Triclinic Zn4Al3InN4O4 from first principles

Zn4Al3InN4O4 was derived from ZnAlNO (Pca21) by replacing 25% of the Al by In in an ordered pattern.

How was it computed?
r2SCAN: meta-GGA DFT (VASP), gave the structure
HSE06: hybrid DFT (VASP), at the r2SCAN geometry
PBEsol: plane-wave DFT (VASP), relaxed for itself

Computing times, on virtual CPUs of a shared Intel Xeon server
Method | k-points | One run
r2SCAN (VASP) | 5×4×5 | 3.1 min on 12 CPUs
PBEsol (VASP) | 5×4×5 | 4.2 min on 2 CPUs
HSE06 (VASP) | 3×2×3 | 5.1 min on 16 CPUs
N12-SX (VASP) | 3×2×3 | 7.6 min on 16 CPUs
One run is the wall time to compute the 16-atom cell from scratch, at fixed geometry with those k-points, plus any analysis of its bands, orbitals and charges, which differs between methods.

Optical values are for the mean permittivity over polarisations, from direct transitions, broadened by 0.1 eV or more, and lack excitons, local fields and phonons. They have a k-mesh of their own (8×6×8), which can leave them a few per cent off. For HSE06 they come from the transitions of r2SCAN, all moved by the difference between the direct gaps, which can jump by a few tenths of an eV where that gap changes its k-point or its bands. The onset of absorption is not the band gap. In tests on known crystals, it was typically 23% too low in PBEsol and 8% too low in r2SCAN, but 9% too high with the hybrid HSE06.

Where are the atoms?
The crystal is triclinic (P1). Its primitive cell in POSCAR format:
Zn4Al3InN4O4
1.0
5.5896 -0.007 0.0007
-0.0081 6.4191 -0.0089
0.0007 -0.0072 5.2101
N O In Al Zn
4 4 1 3 4
Direct
0.0976 0.6097 0.4123
0.888 0.3611 0.8571
0.4419 0.6105 0.8608
0.5972 0.3894 0.3624
0.0682 0.1409 0.3956
0.9135 0.8865 0.8889
0.4242 0.1418 0.899
0.5634 0.8624 0.3967
0.089 0.6129 0.0022
0.9093 0.3754 0.5029
0.4243 0.6177 0.5034
0.5879 0.3753 0.0008
0.0779 0.1382 0.0033
0.9194 0.8672 0.5026
0.423 0.1412 0.4995
0.575 0.8698 0.0005

What is known of its stability?
At 0 K, the machine-learned potential MACE-MPA-0 finds no imaginary vibration in a supercell of 32 atoms. Its r2SCAN energy of mixing from ZnAlNO and ZnInNO in the Pca21 structure is +16 meV/atom.

What does the calculation predict?
Property | r2SCAN | HSE06 | PBEsol
Band gap (eV) | 2.02 | 2.92 | 1.55
Formation energy (eV/atom) | −1.498 | n/a | −1.338
Volume per atom (Å³) | 11.68 | n/a | 11.68
Onset of strong absorption (10 per μm), in eV | 3.71 | 4.10 | 3.24

In r2SCAN the gap is indirect.